Relaxed structures: CuInO2

Films of CuInO2 with (11-20) faces were cut to different thicknesses. Each has the bulk's composition, and bare surfaces. The in-plane lattice was held at the bulk's, and all atoms relaxed.

The (11-20) surface of CuInO2 (R-3m), 6.7 Å film, relaxed in PBE:
16
Lattice="6.1374 0 0 -1.8389 5.5206 0 0 0 18.0393" pbc="T T F"
O 3.531 2 6.471
O 0.767 3.52 6.471
Cu -0.919 2.76 6.594
In 3.069 0 6.715
In 2.149 2.76 8.012
Cu 0 0 8.319
O 1.719 0.628 8.269
O 2.58 4.893 8.269
Cu -0.919 2.76 9.72
O 3.499 2.132 9.771
O 0.799 3.388 9.771
In 3.069 0 10.027
In 2.149 2.76 11.324
Cu 0 0 11.445
O 1.687 0.76 11.568
O 2.612 4.761 11.568

The (11-20) surface of CuInO2 (R-3m), 8.4 Å film, relaxed in PBE:
20
Lattice="6.1374 0 0 -1.8389 5.5206 0 0 0 19.719" pbc="T T F"
O 3.529 2.013 6.509
O 0.77 3.508 6.509
In 3.069 0 6.636
Cu -0.919 2.76 6.606
In 2.149 2.76 8.108
O 1.718 0.615 8.212
O 2.581 4.905 8.212
Cu 0 0 8.262
In 3.069 0 9.86
O 3.459 2.17 9.86
Cu -0.919 2.76 9.86
O 0.839 3.351 9.86
Cu 0 0 11.457
O 1.718 0.615 11.507
O 2.581 4.905 11.507
In 2.149 2.76 11.611
In 3.069 0 13.083
Cu -0.919 2.76 13.113
O 3.529 2.013 13.21
O 0.77 3.508 13.21

The (11-20) surface of CuInO2 (R-3m), 10.1 Å film, relaxed in PBE:
24
Lattice="6.1374 0 0 -1.8389 5.5206 0 0 0 21.3988" pbc="T T F"
O 3.529 2.007 6.493
O 0.77 3.513 6.493
Cu -0.919 2.76 6.606
In 3.069 0 6.675
In 2.149 2.76 8.065
O 1.719 0.615 8.245
O 2.579 4.905 8.245
Cu 0 0 8.286
O 3.466 2.17 9.814
Cu -0.919 2.76 9.806
O 0.832 3.351 9.814
In 3.069 0 9.933
In 2.149 2.76 11.466
Cu 0 0 11.593
O 1.752 0.59 11.585
O 2.547 4.93 11.585
Cu -0.919 2.76 13.112
O 3.499 2.145 13.154
O 0.8 3.376 13.154
In 3.069 0 13.334
In 2.149 2.76 14.724
Cu 0 0 14.792
O 1.689 0.753 14.906
O 2.609 4.768 14.906
